Relaxed structures: Sc3RhNi2Sn3

Films of Sc3RhNi2Sn3 with (10-10) faces were cut to different thicknesses. Each has the bulk's composition, and bare surfaces. Indices refer to the conventional cell of the ordered crystal (P-62m). The in-plane lattice was held at the bulk's, and all atoms relaxed.

Sc3RhNi2Sn3 (P-62m), relaxed in PBEsol:
{"group": "P-62m", "cell": {"a": 7.254, "c": 3.487}, "sites": [["Ni", "2d", "1/3", "2/3", 0.5], ["Rh", "1a", 0, 0, 0], ["Sc", "3f", 0, 0.6053, 0], ["Sn", "3g", 0, 0.2803, 0.5]]}

Sc3RhNi2Sn3 (P-62m), relaxed in r2SCAN+rVV10:
{"group": "P-62m", "cell": {"a": 7.273, "c": 3.51}, "sites": [["Ni", "2d", "1/3", "2/3", 0.5], ["Rh", "1a", 0, 0, 0], ["Sc", "3f", 0, 0.6055, 0], ["Sn", "3g", 0, 0.2802, 0.5]]}

The (10-10) surface of Sc3RhNi2Sn3 (P-62m), 6.3 Å film, relaxed in r2SCAN:
9
Lattice="7.2918 0 0 0 3.5295 0 0 0 17.9586" pbc="T T F"
Sc 5.151 0 6.616
Sn 2.609 1.765 6.943
Ni 7.272 1.765 7.104
Sc 0.861 0 8.979
Rh 3.602 0 8.979
Sn 5.579 1.765 8.979
Ni 7.272 1.765 10.855
Sn 2.609 1.765 11.016
Sc 5.151 0 11.343

The (10-10) surface of Sc3RhNi2Sn3 (P-62m), 6.3 Å film, relaxed in PBEsol:
9
Lattice="7.254 0 0 0 3.4873 0 0 0 17.9586" pbc="T T F"
Sc 5.15 0 6.621
Sn 2.601 1.744 6.947
Ni 7.236 1.744 7.112
Sc 0.833 0 8.979
Rh 3.557 0 8.979
Sn 5.534 1.744 8.979
Ni 7.236 1.744 10.847
Sn 2.601 1.744 11.011
Sc 5.15 0 11.337

The (10-10) surface of Sc3RhNi2Sn3 (P-62m), 6.3 Å film, relaxed in r2SCAN+rVV10:
9
Lattice="7.2726 0 0 0 3.5104 0 0 0 17.9586" pbc="T T F"
Sc 5.145 0 6.61
Sn 2.602 1.755 6.945
Ni 7.252 1.755 7.103
Sc 0.853 0 8.979
Rh 3.587 0 8.979
Sn 5.563 1.755 8.979
Ni 7.252 1.755 10.855
Sn 2.602 1.755 11.013
Sc 5.145 0 11.348

The (10-10) surface of Sc3RhNi2Sn3 (P-62m), 12.6 Å film, relaxed in r2SCAN:
18
Lattice="7.2918 0 0 0 3.5295 0 0 0 24.2407" pbc="T T F"
Sc 5.196 0 6.666
Sn 2.616 1.765 6.919
Ni 7.286 1.765 7.091
Sc 0.805 0 8.91
Rh 3.633 0 8.927
Sn 5.644 1.765 9.067
Sn 2.613 1.765 10.698
Ni 7.281 1.765 11.085
Sc 5.031 0 11.513
Sc 1.385 0 12.727
Ni 3.635 1.765 13.155
Sn 6.259 1.765 13.542
Sn 1.998 1.765 15.173
Sc 4.451 0 15.33
Rh 7.279 0 15.313
Ni 3.64 1.765 17.149
Sn 6.262 1.765 17.321
Sc 1.55 0 17.575

The (10-10) surface of Sc3RhNi2Sn3 (P-62m), 12.6 Å film, relaxed in PBEsol:
18
Lattice="7.254 0 0 0 3.4873 0 0 0 24.2407" pbc="T T F"
Sc 5.194 0 6.685
Sn 2.611 1.744 6.936
Ni 0.001 1.744 7.116
Sc 0.792 0 8.922
Rh 3.604 0 8.936
Sn 5.612 1.744 9.085
Sn 2.591 1.744 10.703
Ni 7.236 1.744 11.098
Sc 5.001 0 11.518
Sc 1.374 0 12.723
Ni 3.609 1.744 13.143
Sn 6.218 1.744 13.537
Sn 1.985 1.744 15.156
Sc 4.419 0 15.319
Rh 7.231 0 15.304
Ni 3.628 1.744 17.124
Sn 6.238 1.744 17.305
Sc 1.567 0 17.555

The (10-10) surface of Sc3RhNi2Sn3 (P-62m), 12.6 Å film, relaxed in r2SCAN+rVV10:
18
Lattice="7.2726 0 0 0 3.5104 0 0 0 24.2407" pbc="T T F"
Sc 5.188 0 6.664
Sn 2.608 1.755 6.929
Ni 7.268 1.755 7.097
Sc 0.801 0 8.921
Rh 3.62 0 8.932
Sn 5.629 1.755 9.071
Sn 2.605 1.755 10.703
Ni 7.259 1.755 11.088
Sc 5.019 0 11.512
Sc 1.383 0 12.728
Ni 3.623 1.755 13.153
Sn 6.241 1.755 13.538
Sn 1.993 1.755 15.169
Sc 4.438 0 15.32
Rh 7.257 0 15.308
Ni 3.632 1.755 17.143
Sn 6.245 1.755 17.311
Sc 1.552 0 17.576

The (10-10) surface of Sc3RhNi2Sn3 (P-62m), 18.8 Å film, relaxed in r2SCAN:
27
Lattice="7.2918 0 0 0 3.5295 0 0 0 30.5228" pbc="T T F"
Sc 5.203 0 6.644
Sn 2.626 1.765 6.902
Ni 0.004 1.765 7.071
Sc 0.816 0 8.897
Rh 3.64 0 8.913
Sn 5.652 1.765 9.045
Sn 2.612 1.765 10.689
Ni 7.289 1.765 11.061
Sc 5.031 0 11.48
Sc 1.428 0 12.759
Ni 3.627 1.765 13.152
Sn 6.263 1.765 13.497
Sc 4.397 0 15.261
Rh 7.277 0 15.261
Sn 2.028 1.765 15.261
Sn 6.263 1.765 17.026
Ni 3.627 1.765 17.371
Sc 1.428 0 17.764
Sc 5.031 0 19.043
Ni 7.289 1.765 19.462
Sn 2.612 1.765 19.834
Sn 5.652 1.765 21.478
Sc 0.816 0 21.626
Rh 3.64 0 21.61
Ni 0.004 1.765 23.452
Sn 2.626 1.765 23.62
Sc 5.203 0 23.879

The (10-10) surface of Sc3RhNi2Sn3 (P-62m), 18.8 Å film, relaxed in PBEsol:
27
Lattice="7.254 0 0 0 3.4873 0 0 0 30.5228" pbc="T T F"
Sc 5.205 0 6.681
Sn 2.624 1.744 6.938
Ni 0.014 1.744 7.113
Sc 0.805 0 8.926
Rh 3.613 0 8.941
Sn 5.622 1.744 9.079
Sn 2.592 1.744 10.712
Ni 7.248 1.744 11.088
Sc 5.002 0 11.5
Sc 1.417 0 12.77
Ni 3.604 1.744 13.162
Sn 6.224 1.744 13.506
Sc 4.367 0 15.261
Rh 7.235 0 15.261
Sn 2.014 1.744 15.261
Sn 6.224 1.744 17.017
Ni 3.604 1.744 17.361
Sc 1.417 0 17.752
Sc 5.002 0 19.022
Ni 7.248 1.744 19.435
Sn 2.592 1.744 19.811
Sn 5.622 1.744 21.444
Sc 0.805 0 21.597
Rh 3.613 0 21.582
Ni 0.014 1.744 23.41
Sn 2.624 1.744 23.585
Sc 5.205 0 23.842

The (10-10) surface of Sc3RhNi2Sn3 (P-62m), 18.8 Å film, relaxed in r2SCAN+rVV10:
27
Lattice="7.2726 0 0 0 3.5104 0 0 0 30.5228" pbc="T T F"
Sc 5.196 0 6.652
Sn 2.618 1.755 6.921
Ni 0.005 1.755 7.085
Sc 0.812 0 8.916
Rh 3.628 0 8.926
Sn 5.637 1.755 9.058
Sn 2.605 1.755 10.702
Ni 7.268 1.755 11.071
Sc 5.019 0 11.488
Sc 1.424 0 12.766
Ni 3.617 1.755 13.157
Sn 6.245 1.755 13.5
Sc 4.385 0 15.261
Rh 7.258 0 15.261
Sn 2.023 1.755 15.261
Sn 6.245 1.755 17.022
Ni 3.617 1.755 17.366
Sc 1.424 0 17.757
Sc 5.019 0 19.035
Ni 7.268 1.755 19.452
Sn 2.605 1.755 19.821
Sn 5.637 1.755 21.465
Sc 0.812 0 21.607
Rh 3.628 0 21.596
Ni 0.005 1.755 23.438
Sn 2.618 1.755 23.602
Sc 5.196 0 23.871
